Crystal record: CoCdO3 (C2/c)

The starting structure is Materials Project mp-768578.

Method
The geometry is from PBE (VASP, 520 eV cutoff) under symmetry constraints. Single-point runs followed with LAK (VASP). Values from the machine-learned potential SevenNet-l3i5 follow a separate relaxation.

Computing times, on virtual CPUs of a shared server
Method | k-points | One run
PBE (VASP) | 4×4×5 | 4.6 min on 12 CPUs
LAK (VASP) | 4×4×5 | 49 min on 16 CPUs
SevenNet-l3i5 | n/a | 1.3 s on 1 CPU
One run is the wall time to compute the 20-atom cell from scratch, at fixed geometry with those k-points, plus any analysis of its bands, orbitals and charges, which differs between methods.

PBE often misses the gap of magnetic compounds like this one. Bulk CoCdO3 was computed with parallel spins. At its relaxed geometry under PBE, one antiparallel start ends about 20 meV per magnetic atom higher, and no other order was tried.

Structure
{"space_group": "C2/c (No. 15)", "abc_angstrom": [10.056, 9.077, 5.066], "angles": [90, 93.83, 90], "sites": [["O", "8f", 0.0953, 0.077, 0.429], ["O", "8f", 0.1248, 0.3756, 0.3694], ["O", "8f", 0.4002, 0.2872, 0.0457], ["Co", "4e", 0, 0.2469, 0.25], ["Co", "4e", 0, 0.078, 0.75], ["Cd", "8f", 0.2935, 0.1053, 0.2152]]}

Cd has 5 O at 2.18 to 2.48 Å; Co has 6 O at 1.79 to 2.00 Å.

Stability
At 0 K, SevenNet-l3i5 finds no imaginary vibration in a supercell of 40 atoms. In PBE another structure, of space group R-3, lies 31 meV/atom lower.

Properties
Property | Method and value
Formation energy (eV/atom) | PBE gives −0.920
Spin moment per atom (μB) | PBE gives 0.20, LAK gives 0.60
Volume per atom (Å³) | PBE gives 11.54, SevenNet-l3i5 gives 11.63
Bulk modulus (GPa) | SevenNet-l3i5 gives 117

It has no band gap in PBE. Local-orbital PBEsol in the program CP2K has no result, as it didn't converge within the allowed steps.